Relaxed structures: Pt3In2

A uniaxial stress strained Pt3In2 along [0001]. Positive strain is tensile. The atoms and the rest of the lattice relaxed, so that the only stress is the imposed one.

Pt3In2 (P63/mmc), relaxed in LAK (VASP):
{"group": "P6_3/mmc", "cell": {"a": 5.696, "c": 14.25}, "sites": [["In", "2b", 0, 0, 0.25], ["In", "2c", "1/3", "2/3", 0.25], ["In", "4f", "1/3", "2/3", 0.575], ["Pt", "12k", 0.1651, 0.3303, 0.0941]]}

Pt3In2 (P63/mmc), -0.75% uniaxial strain along [0001], relaxed in PBEsol (VASP):
{"group": "P6_3/mmc", "cell": {"a": 5.591, "c": 13.625}, "sites": [["In", "2b", 0, 0, 0.25], ["In", "2c", "1/3", "2/3", 0.25], ["In", "4f", "1/3", "2/3", 0.5862], ["Pt", "12k", 0.166, 0.3319, 0.0888]]}

Pt3In2 (P63/mmc), -0.75% uniaxial strain along [0001], relaxed in LAK (VASP):
{"group": "P6_3/mmc", "cell": {"a": 5.701, "c": 14.141}, "sites": [["In", "2b", 0, 0, 0.25], ["In", "2c", "1/3", "2/3", 0.25], ["In", "4f", "1/3", "2/3", 0.578], ["Pt", "12k", 0.1653, 0.3307, 0.0933]]}

Pt3In2 (P63/mmc), -1.5% uniaxial strain along [0001], relaxed in PBEsol (VASP):
{"group": "P6_3/mmc", "cell": {"a": 5.598, "c": 13.522}, "sites": [["In", "2b", 0, 0, 0.25], ["In", "2c", "1/3", "2/3", 0.25], ["In", "4f", "1/3", "2/3", 0.5876], ["Pt", "12k", 0.1661, 0.3321, 0.0885]]}

Pt3In2 (P63/mmc), -1.5% uniaxial strain along [0001], relaxed in LAK (VASP):
{"group": "P6_3/mmc", "cell": {"a": 5.708, "c": 14.034}, "sites": [["In", "2b", 0, 0, 0.25], ["In", "2c", "1/3", "2/3", 0.25], ["In", "4f", "1/3", "2/3", 0.5793], ["Pt", "12k", 0.1654, 0.3308, 0.0927]]}

Pt3In2 (P63/mmc), -2.25% uniaxial strain along [0001], relaxed in PBEsol (VASP):
{"group": "P6_3/mmc", "cell": {"a": 5.607, "c": 13.419}, "sites": [["In", "2b", 0, 0, 0.25], ["In", "2c", "1/3", "2/3", 0.25], ["In", "4f", "1/3", "2/3", 0.589], ["Pt", "12k", 0.1662, 0.3324, 0.0883]]}

Pt3In2 (P63/mmc), -2.25% uniaxial strain along [0001], relaxed in LAK (VASP):
{"group": "P6_3/mmc", "cell": {"a": 5.717, "c": 13.928}, "sites": [["In", "2b", 0, 0, 0.25], ["In", "2c", "1/3", "2/3", 0.25], ["In", "4f", "1/3", "2/3", 0.5803], ["Pt", "12k", 0.1655, 0.3309, 0.0922]]}

Pt3In2 (P63/mmc), -2.25% uniaxial strain along [0001], other dimensions held, relaxed in PBEsol (VASP):
{"group": "P6_3/mmc", "cell": {"a": 5.583, "c": 13.419}, "sites": [["In", "2b", 0, 0, 0.25], ["In", "2c", "1/3", "2/3", 0.25], ["In", "4f", "1/3", "2/3", 0.5898], ["Pt", "12k", 0.1663, 0.3325, 0.0882]]}

Pt3In2 (P63/mmc), -2.25% uniaxial strain along [0001], other dimensions held, relaxed in LAK (VASP):
{"group": "P6_3/mmc", "cell": {"a": 5.696, "c": 13.928}, "sites": [["In", "2b", 0, 0, 0.25], ["In", "2c", "1/3", "2/3", 0.25], ["In", "4f", "1/3", "2/3", 0.581], ["Pt", "12k", 0.1655, 0.3311, 0.0921]]}
